Tetragonal HfSnS4 from first principles

The starting structure is that of SnS2 (I-42d), with 1/2 of the Sn replaced by Hf in one ordered arrangement.

We optimised the atoms and lattice with plane-wave PBE in VASP, keeping the symmetry. We then ran the hybrid PBE0@PBE (GPAW) and LAK (VASP) on the result. For comparison we relaxed it with the machine-learned potential MACE-MPA-0.

Computing times, on virtual CPUs of a shared server
Method | k-points | One run
PBE (VASP) | 6×6×6 | not given
LAK (VASP) | 6×6×6 | not given
PBE0@PBE (GPAW) | 3×3×3 | 73 s on 4 CPUs
MACE-MPA-0 | n/a | under 1 s on 1 CPU
One run is the wall time to compute the 6-atom cell from scratch, at fixed geometry with those k-points, plus any analysis of its bands, orbitals and charges, which differs between methods.

The PBE0@PBE k-mesh misses a band edge, which was reached by a step of 0.42 eV along the PBE bands. The formation energy's elemental references include the S8 molecule.

Property | Method and value
Band gap (eV) | PBE gives 1.52, PBE0@PBE gives 3.32, LAK gives 2.15
Formation energy (eV/atom) | PBE gives −0.762, MACE-MPA-0 gives −0.763
Volume per atom (Å³) | PBE gives 31.46, MACE-MPA-0 gives 32.16
Bulk modulus (GPa) | MACE-MPA-0 gives 6
Harmonic-mean electron mass (m_e) | PBE gives 0.624
Harmonic-mean hole mass (m_e) | PBE gives 1.47

In PBE the gap is indirect; the valence edge is mainly S p; the conduction edge is mainly Hf d, Sn s and S p.

At 0 K, MACE-MPA-0 finds no imaginary vibration in a supercell of 48 atoms.

{"space_group": "I-4 (No. 82)", "abc_angstrom": [6.067, 6.067, 10.256], "angles": [90, 90, 90], "sites": [["S", "8g", 0.2731, 0.2517, 0.372], ["Sn", "2a", 0, 0, 0], ["Hf", "2d", 0.5, 0, 0.25]]}

Hf has 4 S at 2.41 Å; Sn has 4 S at 2.43 Å.